Computed properties of Mn3Co4Ge (P4/mmm)

Mn3Co4Ge was built from Mn3Co4Ge (I4/mmm) by rearranging the Mn and Ge atoms into a pattern of space group P4/mmm.

The geometry is from r2SCAN (VASP, 500 eV cutoff) under symmetry constraints. Values from PBEsol (VASP), the machine-learned potential SevenNet-l3i5 and SOGGA (VASP) follow a separate relaxation.

Computing times, on virtual CPUs of a shared Intel Xeon server
Method | k-points | One run
r2SCAN (VASP) | 7×7×13 | not given
r2SCAN (GPAW) | 7×7×13 | 7.7 min on 8 CPUs
PBEsol (VASP) | 7×7×13 | not given
SOGGA (VASP) | 7×7×13 | not given
SevenNet-l3i5 | n/a | under 1 s on 1 CPU
PBEsol+DMFT (w2dynamics) | 14×8×8 | not given
One run is the wall time to compute the 8-atom cell from scratch, at fixed geometry with those k-points, plus any analysis of its bands, orbitals and charges, which differs between methods. DMFT's k-points and times are for primitive cells, which can have fewer atoms, and one run covers its bands and all the iterations of its loop.

r2SCAN tends to overstate a metal's moments. The formation energy's elemental references include antiferromagnetic fcc Mn. SOGGA is a GGA for solids, which keeps the gradient expansion to second order. The density of states is a broadened average over interpolated bands, and can be 20% or more from the value at the Fermi level itself. The spins were started parallel, and another order may lie lower.

The crystal is tetragonal, P4/mmm (No. 123), with a = 5.673 Å, c = 2.882 Å. Its sites are Mn 1a (0, 0, 0), 2f (0, 1/2, 0); Ge 1c (1/2, 1/2, 0); Co 4k (0.253, 0.253, 1/2).

At 0 K, SevenNet-l3i5 finds it unstable, with imaginary vibration in a supercell of 64 atoms (down to 51i cm⁻¹).

Property | r2SCAN | PBEsol | SevenNet-l3i5 | SOGGA
Formation energy (eV/atom) | −0.199 | −0.096 | −0.067 | −0.113
Spin moment per atom (μB) | 1.68 | 1.63 | n/a | 1.63
Volume per atom (Å³) | 11.59 | 11.25 | 11.62 | 11.16
Bulk modulus (GPa) | n/a | n/a | 145 | n/a
Density of states at E_F (states/eV per atom) | 0.62 | 0.61 | n/a | 0.61

It has no band gap in r2SCAN, and the states at the Fermi level are mainly Co d and Mn d. Dynamical mean-field theory (PBEsol+DMFT in w2dynamics; U = 7.3 eV and J = 0.88 eV on Co d; U = 6 eV and J = 0.76 eV on Mn d) describes the paramagnet at 600 K. Such results depend on U and J. The paramagnet is a bad metal, in which d electrons of Mn scatter too strongly to form quasiparticles, so it has no mass enhancement. It has unscreened d moments of up to 3.4 μB.